Crystal record: RuIr2Co (P3m1)

The starting structure is that of Co (P6_3/mmc), with 1/2 of the Co replaced by Ir and 1/4 of the Co replaced by Ru in one ordered arrangement.

We optimised the atoms and lattice with plane-wave PBE in VASP, keeping the symmetry. For comparison we relaxed it with the machine-learned potential PET-OMat-S.

Computing times, on virtual CPUs of a shared server
Method | k-points | One run
PBE (VASP) | 15×15×4 | 2.1 min on 1 CPU
r2SCAN (VASP) | 15×15×4 | 7.5 min on 2 CPUs
PET-OMat-S | n/a | under 1 s on 1 CPU
One run is the wall time to compute the 4-atom cell from scratch, at fixed geometry with those k-points, plus any analysis of its bands, orbitals and charges, which differs between methods.

The plasma energy is the unscreened one, from the bands' slopes on the Fermi surface, which was sampled on a fine grid of its own, and not on the k-mesh. It is not the plasmon's energy, which is shifted by transitions between bands. Among metals that have been measured, Drude fits to optical data mostly come within 10% of such values for simple and noble metals. They are up to about 40% lower for transition metals and their compounds, and lower still for strongly correlated ones. The mean over directions is a root mean square. Spin-orbit coupling can matter with Ir: in tests on metals with 5d elements, it lowered the plasma energy by 5% typically and 17% at most. Bulk RuIr2Co was computed with parallel spins. At its relaxed geometry under PBE, the lower of two antiparallel starts ends within 15 meV per magnetic atom, so the true order is left open.

The crystal is trigonal (P3m1). Its primitive cell in POSCAR format:
RuIr2Co
1.0
2.7135 0 0
-1.3567 2.3499 0
0 0 8.5043
Co Ru Ir
1 1 2
Direct
0.3333 0.6667 0.6288
0.6667 0.3333 0.8653
0.3333 0.6667 0.1191
0.6667 0.3333 0.3869

Formation energy (eV/atom): PBE gives 0.050, PET-OMat-S gives 0.054
Spin moment per atom (μB): PBE gives 0.40
Volume per atom (Å³): PBE gives 13.56, PET-OMat-S gives 13.55
Drude plasma energy (mean over directions), in eV: PBE gives 6.62

It has no band gap in PBE, and the states at the Fermi level are mainly Ir d, Co d and Ru d.

At 0 K, PET-OMat-S finds no imaginary vibration in a supercell of 64 atoms. In PBE it is unstable against its elements.